Relaxed structures: Pb3C2Ge

Films of Pb3C2Ge with (11-20) faces were cut to different thicknesses. Each has the bulk's composition, and bare surfaces. Indices refer to the conventional cell of the ordered crystal (P3m1). The in-plane lattice was held at the bulk's, and all atoms relaxed.

The (11-20) surface of Pb3C2Ge (P3m1), 6.0 Å film, relaxed in PBE:
18
Lattice="10.3331 0 0 0 6.8969 0 0 0 16.9825" pbc="T T F"
Pb 1.203 4.95 5.77
Pb 6.612 5.72 6.641
Pb 9.713 1.033 6.663
C 0.516 3.146 6.997
Ge 3.718 4.678 7.155
C 7.422 0.868 7.85
Pb 2.541 0.081 8.491
Pb 5.644 2.736 8.491
Ge 1.832 2.948 8.491
Pb 9.46 4.441 8.491
C 7.172 4.462 8.491
C 0.23 6.615 8.491
C 7.422 0.868 9.133
Ge 3.718 4.678 9.828
C 0.516 3.146 9.986
Pb 9.713 1.033 10.32
Pb 6.612 5.72 10.341
Pb 1.203 4.95 11.212
